Tetragonal Os6Al2C from first principles

Os6Al2C was derived from Fe6Al2C (P4/mmm; itself made from Fe6Ga2C by substitution) by replacing Fe by Os.

The geometry is from PBEsol (VASP, 520 eV cutoff) under symmetry constraints. Values from the machine-learned potential MACE-MPA-0 and PBE (our DFT code) follow a separate relaxation.

Computing times, on virtual CPUs of a shared Intel Xeon (Granite Rapids) server
Method | k-points | One run
PBEsol (VASP) | 9×9×5 | not given
PBE (our DFT code) | 9×9×5 | 28 s on 1 CPU
r2SCAN (our DFT code) | 9×9×5 | 35 s on 1 CPU
MACE-MPA-0 | n/a | under 1 s on 1 CPU
One run is the wall time to compute the 9-atom cell from scratch, at fixed geometry with those k-points, plus any analysis of its bands, orbitals and charges, which differs between methods.

A machine-learned potential finds that this structure, once disturbed, distorts and gains at least 68 meV per atom. The density of states is a broadened average over interpolated bands, and can be 20% or more from the value at the Fermi level itself. The formation energy's elemental references include diamond-cubic C.

data_Os6Al2C
_symmetry_space_group_name_H-M 'P4/mmm'
_symmetry_Int_Tables_number 123
_cell_length_a 4.012
_cell_length_b 4.012
_cell_length_c 7.511
_cell_angle_alpha 90
_cell_angle_beta 90
_cell_angle_gamma 90
loop_
_atom_site_label
_atom_site_fract_x
_atom_site_fract_y
_atom_site_fract_z
C1 0.5 0.5 0
Al1 0 0 0.2563
Os1 0.5 0.5 0.2697
Os2 0 0.5 0
Os3 0 0.5 0.5

Formation energy (eV/atom): PBEsol gives 0.268, MACE-MPA-0 gives 0.256, PBE gives 0.247
Volume per atom (Å³): PBEsol gives 13.43, MACE-MPA-0 gives 13.64, PBE gives 13.73
Bulk modulus (GPa): MACE-MPA-0 gives 284
Density of states at E_F (states/eV per atom): PBEsol gives 0.97, PBE gives 1.01

It has no band gap in PBEsol, and the states at the Fermi level are mainly Os d.

At 0 K, MACE-MPA-0 finds it unstable, with imaginary vibration at the zone centre (down to 63i cm⁻¹). In PBEsol it is unstable against its elements.